Relaxed structures: Hf3TiIn

The amount of Ta in Hf3TiIn was varied, by putting it in place of one Hf atom (site 2 of 3) in cells of 50, 20 and 10 atoms. In each cell the atoms and the lattice relaxed.

Hf3TiIn (Cmcm), relaxed in PBEsol:
{"group": "Cmcm", "cell": {"a": 4.132, "b": 22.616, "c": 4.355}, "sites": [["Hf", "4c", 0, 0.0505, 0.75], ["Hf", "4c", 0, 0.156, 0.25], ["Hf", "4c", 0, 0.3413, 0.25], ["In", "4c", 0, 0.4449, 0.75], ["Ti", "4c", 0, 0.2519, 0.75]]}

Hf3TiIn (Cmcm), relaxed in HSEsol:
{"group": "Cmcm", "cell": {"a": 4.122, "b": 22.875, "c": 4.366}, "sites": [["Hf", "4c", 0, 0.05, 0.75], ["Hf", "4c", 0, 0.1563, 0.25], ["Hf", "4c", 0, 0.3414, 0.25], ["In", "4c", 0, 0.4445, 0.75], ["Ti", "4c", 0, 0.2528, 0.75]]}

Hf3TiIn (Cmcm), relaxed in HSE06:
{"group": "Cmcm", "cell": {"a": 4.167, "b": 23.105, "c": 4.407}, "sites": [["Hf", "4c", 0, 0.0501, 0.75], ["Hf", "4c", 0, 0.1563, 0.25], ["Hf", "4c", 0, 0.3415, 0.25], ["In", "4c", 0, 0.4444, 0.75], ["Ti", "4c", 0, 0.2529, 0.75]]}

Ta substituting for Hf (site 2 of 3) in Hf3TiIn (Cmcm), 3.33% Ta, relaxed in r2SCAN:
50
Lattice="-8.2721 0 4.403 -4.1367 0 -8.8074 2.0684 -11.4635 4.4037" pbc="T T T"
Hf -4.136 -1.143 -7.703
Hf -4.137 -3.577 -5.5
In -6.209 -1.268 -5.504
In -4.136 -10.175 -3.303
Hf -6.237 -7.894 -3.281
Hf -2.036 -7.894 -3.325
Ti -8.278 -5.801 -3.305
Ti -4.136 -5.79 -3.303
Hf -10.339 -3.639 -3.297
Hf -6.209 -3.642 -3.301
Hf -2.064 -3.642 -3.305
Hf -8.279 -1.145 -3.302
Hf -4.136 -1.144 -3.303
Hf -6.227 -10.291 -1.107
Hf -2.061 -10.309 -1.101
Ta -8.272 -7.832 -1.101
Hf -4.133 -7.825 -1.11
Ti -10.319 -5.69 -1.098
Ti -6.225 -5.69 -1.105
Ti -2.054 -5.677 -1.106
Hf -8.272 -3.562 -1.101
Hf -4.135 -3.577 -1.106
In -10.341 -1.275 -1.097
In -6.203 -1.275 -1.106
In -2.064 -1.268 -1.102
In -8.27 -10.189 1.105
In -4.143 -10.185 1.091
In 0.006 -10.185 1.111
Hf -6.232 -7.899 1.063
Hf -2.068 -7.89 1.101
Ti -8.267 -5.801 1.102
Ti -4.148 -5.79 1.097
Ti 0.012 -5.79 1.105
Hf -6.206 -3.639 1.094
Hf -2.068 -3.637 1.101
Hf -8.266 -1.145 1.1
Hf -4.136 -1.143 1.097
Hf -6.204 -10.31 3.302
Hf -2.075 -10.309 3.303
Hf -8.26 -7.832 3.322
Hf -4.148 -7.832 3.283
Hf -0.003 -7.825 3.312
Ti -6.204 -5.679 3.302
Ti -2.082 -5.677 3.307
Hf -8.269 -3.577 3.3
Hf -4.139 -3.577 3.305
In -6.204 -1.273 3.302
In -4.138 -10.189 5.5
Hf -6.176 -7.899 5.541
Hf -6.181 -10.291 7.711

Ta substituting for Hf (site 2 of 3) in Hf3TiIn (Cmcm), 3.33% Ta, relaxed in PBEsol:
50
Lattice="-8.2273 0 4.36 -4.114 0 -8.7206 2.057 -11.2974 4.3603" pbc="T T T"
Hf -4.112 -1.131 -7.628
In -6.174 -1.241 -5.45
Hf -4.113 -3.533 -5.447
In -4.114 -10.037 -3.27
Hf -2.026 -7.774 -3.292
Ti -8.23 -5.703 -3.276
Ti -4.114 -5.695 -3.27
Hf -10.282 -3.588 -3.266
Hf -6.173 -3.591 -3.27
Hf -2.055 -3.591 -3.271
Hf -8.233 -1.134 -3.271
Hf -4.114 -1.133 -3.27
Hf -6.202 -7.774 -3.249
Hf -2.049 -10.155 -1.09
Hf -6.193 -10.137 -1.095
Ta -8.227 -7.715 -1.09
Hf -4.111 -7.708 -1.099
Ti -10.255 -5.62 -1.086
Ti -6.2 -5.62 -1.095
Ti -2.045 -5.606 -1.091
Hf -8.227 -3.517 -1.09
Hf -4.115 -3.533 -1.094
In -10.285 -1.25 -1.086
In -6.17 -1.25 -1.095
In -2.054 -1.241 -1.09
In -8.226 -10.049 1.093
In -4.12 -10.045 1.08
In 0.006 -10.045 1.1
Hf -6.199 -7.778 1.054
Hf -2.057 -7.768 1.09
Ti -8.225 -5.703 1.096
Ti -4.127 -5.694 1.085
Ti 0.013 -5.694 1.095
Hf -6.173 -3.588 1.085
Hf -2.057 -3.587 1.09
Hf -8.222 -1.134 1.09
Hf -4.115 -1.131 1.087
Hf -6.17 -10.156 3.27
Hf -2.064 -10.155 3.27
Hf -8.216 -7.718 3.289
Hf -4.125 -7.718 3.251
Hf -0.002 -7.708 3.279
Ti -6.17 -5.608 3.27
Ti -2.069 -5.606 3.271
Hf -8.226 -3.528 3.268
Hf -4.115 -3.528 3.272
In -6.17 -1.247 3.27
In -4.115 -10.049 5.447
Hf -6.142 -7.778 5.486
Hf -6.148 -10.137 7.635

Ta substituting for Hf (site 2 of 3) in Hf3TiIn (Cmcm), 3.33% Ta, relaxed in HSEsol:
50
Lattice="-8.233 0 4.3603 -4.1173 0 -8.7222 2.0587 -11.4189 4.3611" pbc="T T T"
Hf -4.118 -1.137 -7.628
In -6.18 -1.265 -5.45
Hf -4.118 -3.57 -5.447
In -4.117 -10.135 -3.271
Hf -2.028 -7.859 -3.293
Ti -8.239 -5.79 -3.273
Ti -4.117 -5.777 -3.271
Hf -10.288 -3.631 -3.262
Hf -6.181 -3.632 -3.266
Hf -2.053 -3.632 -3.276
Hf -8.24 -1.138 -3.269
Hf -4.117 -1.138 -3.271
Hf -6.206 -7.859 -3.249
Hf -6.195 -10.254 -1.096
Hf -2.051 -10.272 -1.091
Ta -8.233 -7.792 -1.091
Hf -4.114 -7.789 -1.098
Ti -10.282 -5.662 -1.088
Ti -6.185 -5.662 -1.094
Ti -2.045 -5.644 -1.103
Hf -8.233 -3.559 -1.091
Hf -4.115 -3.57 -1.095
In -10.292 -1.27 -1.087
In -6.175 -1.27 -1.095
In -2.054 -1.265 -1.092
In -8.232 -10.147 1.093
In -4.122 -10.144 1.081
In 0.005 -10.144 1.099
Hf -6.202 -7.863 1.054
Hf -2.058 -7.851 1.09
Ti -8.227 -5.79 1.091
Ti -4.132 -5.774 1.087
Ti 0.015 -5.774 1.093
Hf -6.178 -3.631 1.081
Hf -2.058 -3.631 1.09
Hf -8.227 -1.138 1.088
Hf -4.116 -1.137 1.086
Hf -6.175 -10.27 3.27
Hf -2.065 -10.272 3.271
Hf -8.224 -7.791 3.289
Hf -4.126 -7.791 3.252
Hf -0.002 -7.789 3.278
Ti -6.175 -5.643 3.27
Ti -2.071 -5.644 3.283
Hf -8.23 -3.572 3.267
Hf -4.119 -3.572 3.273
In -6.175 -1.268 3.27
In -4.118 -10.147 5.448
Hf -6.147 -7.863 5.487
Hf -6.155 -10.254 7.636

Ta substituting for Hf (site 2 of 3) in Hf3TiIn (Cmcm), 3.33% Ta, relaxed in HSE06:
50
Lattice="-8.3217 0 4.4008 -4.1619 0 -8.8037 2.081 -11.5319 4.4018" pbc="T T T"
Hf -4.163 -1.148 -7.699
Hf -4.165 -3.609 -5.498
In -6.247 -1.277 -5.5
In -4.161 -10.231 -3.302
Hf -6.275 -7.932 -3.279
Hf -2.048 -7.932 -3.325
Ti -8.33 -5.849 -3.3
Ti -4.161 -5.835 -3.302
Hf -10.403 -3.665 -3.293
Hf -6.248 -3.664 -3.299
Hf -2.075 -3.664 -3.305
Hf -8.33 -1.152 -3.3
Hf -4.161 -1.15 -3.302
Hf -6.264 -10.352 -1.107
Hf -2.071 -10.372 -1.102
Ta -8.322 -7.869 -1.101
Hf -4.159 -7.868 -1.108
Ti -10.394 -5.715 -1.096
Ti -6.25 -5.715 -1.106
Ti -2.065 -5.701 -1.111
Hf -8.322 -3.596 -1.101
Hf -4.158 -3.609 -1.105
In -10.404 -1.286 -1.097
In -6.241 -1.286 -1.105
In -2.076 -1.277 -1.103
In -8.319 -10.245 1.102
In -4.168 -10.244 1.089
In 0.007 -10.244 1.111
Hf -6.269 -7.937 1.061
Hf -2.08 -7.937 1.1
Ti -8.315 -5.849 1.098
Ti -4.171 -5.834 1.098
Ti 0.011 -5.834 1.103
Hf -6.242 -3.665 1.091
Hf -2.08 -3.657 1.1
Hf -8.315 -1.152 1.097
Hf -4.16 -1.148 1.096
Hf -6.241 -10.373 3.301
Hf -2.09 -10.372 3.303
Hf -8.31 -7.874 3.319
Hf -4.173 -7.874 3.283
Hf -0.001 -7.868 3.308
Ti -6.241 -5.697 3.301
Ti -2.096 -5.701 3.312
Hf -8.318 -3.61 3.297
Hf -4.165 -3.61 3.304
In -6.241 -1.282 3.301
In -4.163 -10.245 5.499
Hf -6.214 -7.937 5.541
Hf -6.219 -10.352 7.708

Ta substituting for Hf (site 2 of 3) in Hf3TiIn (Cmcm), 8.33% Ta, relaxed in r2SCAN:
20
Lattice="-4.1214 -0.0001 4.4037 4.1214 0.0001 4.4037 2.0609 11.4328 0" pbc="T T T"
Hf 0 3.552 1.101
Hf 2.061 10.3 1.099
Hf -0.032 1.181 3.303
Ta -2.061 3.613 3.303
Hf 2.061 3.636 3.303
Ti -0.025 5.749 3.303
Hf 2.059 7.848 3.303
In 0.005 10.165 3.303
In 4.116 10.177 3.303
In -2.06 1.279 5.523
In 2.061 1.279 5.486
Hf 0 3.552 5.504
Ti -2.061 5.648 5.51
Ti 2.061 5.648 5.5
Hf 0 7.793 5.506
Hf 4.121 7.793 5.503
Hf 2.061 10.3 5.507
Hf 0.033 1.181 7.707
Ti 0.025 5.747 7.707
Hf 2.061 7.888 7.707

Ta substituting for Hf (site 2 of 3) in Hf3TiIn (Cmcm), 8.33% Ta, relaxed in PBEsol:
20
Lattice="-4.0891 0 4.3684 4.0891 0 4.3684 2.0445 11.2739 0" pbc="T T T"
Hf 0 3.511 1.093
Ti 2.045 5.582 1.118
Hf 2.045 10.151 1.094
Hf -0.029 1.169 3.276
Ta -2.046 3.573 3.276
Hf 2.045 3.589 3.276
Ti -0.047 5.656 3.276
Hf 2.043 7.731 3.276
In 0.004 10.03 3.276
In 4.085 10.04 3.276
In 2.045 1.255 5.445
Ti 2.045 5.582 5.435
In -2.044 1.255 5.476
Hf 0 3.511 5.46
Hf 0 7.679 5.462
Hf 4.089 7.679 5.459
Hf 2.045 10.151 5.459
Hf 0.03 1.169 7.645
Ti 0.046 5.655 7.645
Hf 2.046 7.772 7.645

Ta substituting for Hf (site 2 of 3) in Hf3TiIn (Cmcm), 8.33% Ta, relaxed in HSEsol:
20
Lattice="-4.1042 0.0001 4.3551 4.1042 -0.0001 4.3551 2.0519 11.3869 0" pbc="T T T"
Hf 0 3.544 1.089
Hf 2.051 10.26 1.085
Hf -0.027 1.174 3.266
Ta -2.052 3.607 3.266
Hf 2.053 3.626 3.266
Ti -0.011 5.735 3.266
Hf 2.05 7.805 3.266
In 0.005 10.125 3.266
In 4.098 10.134 3.266
In 2.053 1.278 5.43
Hf 0 3.544 5.444
Ti -2.052 5.617 5.44
Ti 2.052 5.617 5.448
Hf -0.001 7.758 5.445
Hf 4.103 7.757 5.443
Hf 2.051 10.26 5.448
In -2.052 1.278 5.458
Hf 0.028 1.173 7.621
Ti 0.011 5.734 7.621
Hf 2.052 7.844 7.621

Ta substituting for Hf (site 2 of 3) in Hf3TiIn (Cmcm), 8.33% Ta, relaxed in HSE06:
20
Lattice="-4.1491 -0.0001 4.394 4.1491 0.0001 4.394 2.075 11.4939 0" pbc="T T T"
Hf 0 3.58 1.099
Hf 2.075 10.356 1.094
Hf -0.032 1.187 3.296
Ta -2.075 3.64 3.296
Hf 2.076 3.659 3.296
Ti -0.008 5.789 3.296
Ti 4.158 5.788 3.296
Hf 2.073 7.875 3.296
In 0.006 10.218 3.296
In 4.144 10.229 3.296
In -2.074 1.291 5.51
In 2.075 1.291 5.475
Hf 0 3.58 5.492
Ti -2.074 5.668 5.486
Ti 2.075 5.669 5.499
Hf 0 7.831 5.494
Hf 4.149 7.832 5.491
Hf 2.075 10.356 5.497
Hf 0.033 1.186 7.69
Hf 2.076 7.914 7.69

Ta substituting for Hf (site 2 of 3) in Hf3TiIn (Cmcm), 16.7% Ta, relaxed in r2SCAN:
10
Lattice="4.1041 0 0 0 0 4.3952 2.052 -11.3794 0" pbc="T T T"
In 4.104 -10.095 1.099
Hf 2.052 -7.846 1.099
Ti 4.104 -5.76 1.099
Hf 2.052 -3.634 1.099
Hf 4.104 -1.115 1.099
Hf 2.052 -10.17 3.296
Ta 4.104 -7.781 3.296
Ti 2.052 -5.687 3.296
Hf 4.104 -3.561 3.296
In 2.052 -1.25 3.296

Ta substituting for Hf (site 2 of 3) in Hf3TiIn (Cmcm), 16.7% Ta, relaxed in PBEsol:
10
Lattice="4.0763 0 0 0 0 4.3584 2.0382 -11.2185 0" pbc="T T T"
In 4.076 -9.961 1.09
Hf 2.038 -7.731 1.09
Ti 4.076 -5.667 1.09
Hf 2.038 -3.585 1.09
Hf 4.076 -1.106 1.09
Hf 2.038 -10.022 3.269
Ta 4.076 -7.662 3.269
Ti 2.038 -5.619 3.269
Hf 4.076 -3.514 3.269
In 2.038 -1.225 3.269

Ta substituting for Hf (site 2 of 3) in Hf3TiIn (Cmcm), 16.7% Ta, relaxed in HSEsol:
10
Lattice="4.0912 0 0 0 0 4.3403 2.0456 -11.3379 0" pbc="T T T"
In 4.091 -10.055 1.085
Hf 2.046 -7.814 1.085
Ti 4.091 -5.749 1.085
Hf 2.046 -3.626 1.085
Hf 4.091 -1.108 1.085
Hf 2.046 -10.137 3.255
Ta 4.091 -7.746 3.255
Ti 2.046 -5.65 3.255
Hf 4.091 -3.559 3.255
In 2.046 -1.244 3.255

Ta substituting for Hf (site 2 of 3) in Hf3TiIn (Cmcm), 16.7% Ta, relaxed in HSE06:
10
Lattice="4.1284 0 0 0 0 4.3864 2.0642 -11.4391 0" pbc="T T T"
In 4.128 -10.143 1.097
Hf 2.064 -7.883 1.097
Ti 4.128 -5.804 1.097
Hf 2.064 -3.66 1.097
Hf 4.128 -1.118 1.097
Hf 2.064 -10.222 3.29
Ta 4.128 -7.815 3.29
Ti 2.064 -5.7 3.29
Hf 4.128 -3.595 3.29
In 2.064 -1.255 3.29
